Crystal record: PbSnO2S (I4mm)

This crystal was modelled from PbSnO2Se (I4mm; itself made from Bi2O2Se by substitution) by replacing Se by S.

The DFT code relaxed the cell in PBEsol, with the DFT code's soft PAW datasets, plane waves to 420 eV, Gaussian smearing of 0.1 eV. A copy was also relaxed with the machine-learned potential SevenNet-l3i5.

Computing times, on virtual CPUs of a shared Intel Xeon (Granite Rapids) server
Method | k-points | One run
PBEsol | 11×11×11 | 80 s on 1 CPU
r2SCAN | 11×11×11 | 4.3 min on 1 CPU
SevenNet-l3i5 | n/a | 1.2 s on 1 CPU
One run is the wall time to compute the 5-atom cell from scratch, at fixed geometry with those k-points, plus any analysis of its bands, orbitals and charges, which differs between methods.

A machine-learned potential finds that this structure, once disturbed, distorts and gains at least 258 meV per atom. The density of states is a broadened average over interpolated bands, and can be 20% or more from the value at the Fermi level itself. The formation energy's elemental references include the S8 molecule.

The crystal is tetragonal (I4mm). Its primitive cell in fractional coordinates:
a, b, c = 3.679, 3.679, 6.681 Å; α, β, γ = 105.98°, 74.02°, 90°
O 0.2364 0.2636 0.5271
O 0.7364 0.7636 0.5271
S 0.0244 0.9756 0.9512
Sn 0.6491 0.3509 0.7018
Pb 0.3536 0.6464 0.2928

At 0 K, SevenNet-l3i5 finds it unstable, with imaginary vibration at the zone centre (down to 130i cm⁻¹).

Property | PBEsol | SevenNet-l3i5
Formation energy (eV/atom) | −0.893 | −0.872
Volume per atom (Å³) | 16.66 | 17.40
Density of states at E_F (states/eV per atom) | 0.35 | n/a

It has no band gap in PBEsol, and the states at the Fermi level are mainly S p and O p.